Relaxed structures: Fe2Co2Al

Films of Fe2Co2Al with (0001) faces were cut to different thicknesses. Each has the bulk's composition, and bare surfaces. Indices refer to the conventional cell of the ordered crystal (R-3m). The in-plane lattice was held at the bulk's, and all atoms relaxed.

The (0001) surface of Fe2Co2Al (R-3m), 4.1 Å film, spin-polarized, relaxed in PBEsol (VASP):
5
Lattice="3.9526 0 0 -1.9763 3.4231 0 0 0 16.2159" pbc="T T F"
Fe 0 0 6.6
Co 0 2.282 7.351
Al 1.976 1.141 8.108
Co 0 0 8.865
Fe 0 2.282 9.616

The (0001) surface of Fe2Co2Al (R-3m), 8.3 Å film, spin-polarized, relaxed in PBEsol (VASP):
10
Lattice="3.9526 0 0 -1.9763 3.4231 0 0 0 20.3434" pbc="T T F"
Fe 0 0 6.652
Co 0 2.282 7.37
Al 1.976 1.141 7.995
Co 0 0 8.97
Fe 0 2.282 9.744
Fe 1.976 1.141 10.599
Co 0 0 11.374
Al 0 2.282 12.348
Co 1.976 1.141 12.974
Fe 0 0 13.691

The (0001) surface of Fe2Co2Al (R-3m), 12.4 Å film, spin-polarized, relaxed in PBEsol (VASP):
15
Lattice="3.9526 0 0 -1.9763 3.4231 0 0 0 24.4709" pbc="T T F"
Fe 0 0 6.663
Co 0 2.282 7.372
Al 1.976 1.141 8.007
Co 0 0 8.973
Fe 0 2.282 9.737
Fe 1.976 1.141 10.62
Co 0 0 11.392
Al 0 2.282 12.235
Co 1.976 1.141 13.079
Fe 0 0 13.851
Fe 0 2.282 14.734
Co 1.976 1.141 15.498
Al 0 0 16.464
Co 0 2.282 17.099
Fe 1.976 1.141 17.807
